Relaxed structures: Zn2Sn2P3As

The amount of S in strained Zn2Sn2P3As was varied, by putting it in place of one P atom (site 2 of 2) in cells of 32 and 16 atoms. In each cell the atoms and the lattice normal to the strained plane relaxed.

Zn2Sn2P3As (C2), under -1% of biaxial strain in the (010) plane ({100} on the underlying tetragonal axes), relaxed in PBEsol (VASP):
{"group": "C2", "cell": {"a": 12.597, "b": 5.731, "c": 5.624, "beta": 116.51}, "sites": [["As", "2b", 0, 0.6542, 0.5], ["P", "2a", 0, 0.1002, 0], ["P", "4c", 0.25, 0.6226, 0.2276], ["Sn", "4c", 0.1258, 0.3688, 0.3726], ["Zn", "4c", 0.1294, 0.8814, 0.8901]]}

S substituting for P (site 2 of 2) in Zn2Sn2P3As (C2), under -1% of biaxial strain in the (010) plane ({100} on the underlying tetragonal axes), 8.33% S, relaxed in PBEsol (VASP):
32
Lattice="0.0008 -5.6237 -5.7692 0.0008 -5.6237 5.7692 -11.2724 -5.6236 0" pbc="T T T"
P 0.001 -5.624 -5.195
Zn -7.113 -9.798 -3.615
Zn -4.158 -7.073 -3.615
S -5.635 -8.435 -2.268
P -8.445 -11.096 -2.172
P -2.826 -5.775 -2.172
As -11.261 -14.053 -1.997
As -0.009 -2.818 -1.997
Sn -7.063 -12.667 -0.763
Sn -4.208 -4.204 -0.763
Zn -9.82 -9.894 -0.687
Sn -4.149 -9.899 -0.724
Sn -7.122 -6.972 -0.724
Zn -1.451 -6.977 -0.687
P 0.001 -5.624 0.565
P -8.457 -14.172 0.71
P -8.462 -8.562 0.707
P -2.809 -8.308 0.707
P -2.814 -2.699 0.71
As -5.664 -11.252 0.904
As -5.607 -5.619 0.904
Sn -9.871 -12.632 2.125
Sn -1.426 -9.879 2.126
Sn -9.845 -6.992 2.126
Sn -1.399 -4.239 2.125
Zn -7.097 -9.753 2.202
Zn -4.174 -7.118 2.202
P -5.635 -8.435 3.475
P -8.486 -11.083 3.565
P -2.785 -5.788 3.565
Zn -9.819 -9.892 5.1
Zn -1.452 -6.979 5.1

S substituting for P (site 2 of 2) in Zn2Sn2P3As (C2), under -1% of biaxial strain in the (010) plane ({100} on the underlying tetragonal axes), 16.7% S, relaxed in PBEsol (VASP):
16
Lattice="5.6414 2.8065 2.9042 5.6318 -2.8066 -2.8845 -0.0111 5.6343 -5.8089" pbc="T T T"
P 5.617 2.831 -8.111
Sn 4.212 4.216 -6.548
P 2.801 2.688 -5.094
P 8.426 2.965 -5.105
As 5.663 0.004 -4.894
As 5.595 5.621 -4.846
Sn 1.404 4.25 -3.679
Zn 4.15 1.442 -3.642
Zn 7.112 4.184 -3.618
Zn 4.149 7.13 -3.575
S 5.644 2.804 -2.345
P 8.459 -0.137 -2.183
P 2.843 0.142 -2.17
Sn 4.176 4.243 -0.751
Zn 1.466 1.335 -0.678
Sn 7.086 1.376 -0.694
